Relaxed structures: TiZrPTe2

Sheets with different numbers of (100) layers were taken from layered TiZrPTe2, stacked as in the bulk. Indices refer to the conventional cell of the ordered crystal (C2/m). On the hexagonal axes of the simpler crystal in which Ti and Zr aren't told apart, (100) is of the type {0001}. Each sheet stands free in vacuum, and its atoms and in-plane lattice relaxed.

A sheet of TiZrPTe2 (C2/m), 1 layer, relaxed in PBE+D3(BJ) (VASP):
10
Lattice="3.6846 0 0 0 6.4047 0 0 0 19.5309" pbc="T T F"
Te 0 2.238 6.465
Te 1.842 5.239 6.564
Zr 1.842 1.068 8.341
Ti 0 4.27 8.445
P 0 0 9.765
P 1.842 3.202 9.765
Ti 0 2.134 11.086
Zr 1.842 5.336 11.19
Te 1.842 1.166 12.967
Te 0 4.167 13.066

A sheet of TiZrPTe2 (C2/m), 2 layers, relaxed in PBE+D3(BJ) (VASP):
20
Lattice="3.6867 0 0 0 6.4031 0 0 0 28.9855" pbc="T T F"
Te 0 2.238 6.446
Te 1.843 5.24 6.547
Zr 1.843 1.074 8.325
Ti 0 4.27 8.429
P 0 0.006 9.744
P 1.843 3.202 9.751
Ti 0 2.135 11.084
Zr 1.843 5.339 11.166
Te 1.843 1.154 12.953
Te 0 4.187 13.019
Te 1.843 3.273 15.967
Te 0 6.306 16.032
Zr 0 2.121 17.82
Ti 1.843 5.324 17.902
P 1.843 1.051 19.242
P 0 4.257 19.234
Ti 1.843 3.19 20.557
Zr 0 6.385 20.66
Te 0 2.22 22.439
Te 1.843 5.222 22.539
